Relaxed structures: Cd4HgS4Se

In Cd4HgS4Se, one S atom in 16 (site 4 of 4) was replaced by Cl, As or Sb. All runs used one cell of 40 atoms, in which the atoms and the lattice relaxed.

Cl substituting for S (site 4 of 4) in Cd4HgS4Se (P1), 1 in 16, relaxed in r2SCAN:
40
Lattice="1.6215 8.4523 -5.7466 -1.6223 8.4495 5.7423 10.9577 -2.1133 0.0033" pbc="T T T"
Cd 1.706 8.458 -5.703
Cd 5.659 8.454 -4.578
S 1.283 6.356 -4.303
Cd 9.778 8.455 -3.58
Cd 9.818 4.232 -3.539
S 5.186 6.344 -3.201
S 5.174 10.565 -3.211
Cd 2.789 10.573 -2.267
Cd 2.804 6.338 -2.249
Se 9.334 2.138 -1.996
Se 9.401 6.359 -1.996
Se 9.396 10.549 -2.001
Hg 6.887 5.952 -1.386
Hg 6.875 10.932 -1.386
Hg 6.791 2.082 -1.123
S 2.45 4.22 -0.877
S 2.484 8.459 -0.854
S 2.455 12.681 -0.871
Cd 0.069 4.216 0.05
Cd 0.101 8.442 0.081
Cd 0.088 12.69 0.083
S 6.429 -0.003 0.319
S 6.431 4.199 0.359
Cl 6.431 8.446 0.389
S 6.432 12.701 0.358
Cd 3.997 4.233 1.148
Cd 3.929 8.452 1.238
Cd 4.004 12.671 1.15
S -0.36 2.109 1.432
S -0.333 6.329 1.436
S -0.351 10.564 1.437
Cd 8.202 4.219 2.203
Cd 8.237 8.449 2.333
S 3.599 6.325 2.563
S 3.598 10.578 2.565
Cd 1.206 6.341 3.482
Cd 1.205 10.554 3.478
Se 7.72 6.311 3.747
Hg 5.175 6.355 4.614
S 0.848 8.449 4.881

As substituting for S (site 4 of 4) in Cd4HgS4Se (P1), 1 in 16, relaxed in r2SCAN:
40
Lattice="1.5872 8.3832 -5.7286 -1.6323 8.3995 5.7397 10.9263 -2.1271 0.0142" pbc="T T T"
Cd 1.681 8.365 -5.641
Cd 5.63 8.37 -4.552
S 1.228 10.48 -4.285
Cd 9.716 4.142 -3.582
Cd 9.72 8.355 -3.515
S 5.189 6.255 -3.204
S 5.172 10.497 -3.214
Cd 2.813 6.28 -2.275
Cd 2.797 10.478 -2.269
Se 9.272 6.227 -2.025
Se 9.263 10.466 -1.997
Se 9.354 2.091 -1.95
Hg 6.813 2.068 -1.168
Hg 6.72 6.423 -1.114
Hg 6.686 10.354 -1.139
S 2.393 8.377 -0.873
S 2.45 4.209 -0.83
S 2.425 12.564 -0.849
Cd 0.004 8.386 0.016
Cd 0.031 12.573 0.028
Cd 0.083 4.22 0.102
S 6.439 -0.015 0.302
S 6.434 4.177 0.26
S 6.401 12.565 0.26
As 6.405 8.385 0.447
Cd 4.064 4.217 1.159
Cd 3.907 8.404 1.184
Cd 4.024 12.568 1.159
S -0.389 14.653 1.449
S -0.38 6.317 1.469
S -0.316 10.479 1.452
Cd 8.09 4.179 2.173
Cd 8.211 8.362 2.292
S 3.559 6.282 2.577
S 3.555 10.506 2.59
Cd 1.171 6.294 3.497
Cd 1.182 10.509 3.516
Se 7.712 6.239 3.79
Hg 5.164 6.303 4.577
S 0.832 8.396 4.899

Sb substituting for S (site 4 of 4) in Cd4HgS4Se (P1), 1 in 16, spin-polarized, relaxed in r2SCAN:
40
Lattice="1.6405 8.4209 -5.7629 -1.5851 8.4124 5.7661 10.9337 -2.0681 0.0149" pbc="T T T"
Cd 1.742 8.394 -5.658
Cd 5.686 8.435 -4.595
Cd 9.745 4.246 -3.597
Cd 9.803 8.451 -3.542
S 5.178 6.271 -3.322
S 5.247 10.558 -3.254
Cd 2.829 6.301 -2.294
Cd 2.88 10.518 -2.299
Se 9.415 10.607 -2.07
Se 9.311 6.339 -2.035
Se 9.397 2.225 -1.903
Hg 6.672 6.397 -1.269
Hg 6.839 2.094 -1.151
Hg 6.862 10.477 -1.225
S 2.431 8.414 -0.897
S 2.484 12.59 -0.865
S 2.485 4.24 -0.836
Cd 0.037 8.433 0.004
Cd 0.091 12.619 0.026
Cd 0.129 4.248 0.142
S 6.463 4.224 0.247
S 6.452 0.023 0.314
S 6.499 12.656 0.255
Sb 6.486 8.434 0.473
Cd 4.113 12.57 1.109
Cd 4.097 4.238 1.159
Cd 3.803 8.375 1.248
S -0.333 2.102 1.447
S -0.315 6.37 1.474
S -0.226 10.525 1.466
S -0.319 14.698 1.454
Cd 8.152 4.287 2.135
Cd 8.376 8.478 2.479
S 3.569 6.266 2.635
S 3.643 10.537 2.6
Cd 1.178 6.299 3.547
Cd 1.269 10.552 3.54
Se 7.776 6.294 3.833
Hg 5.22 6.359 4.613
S 0.88 8.431 4.915
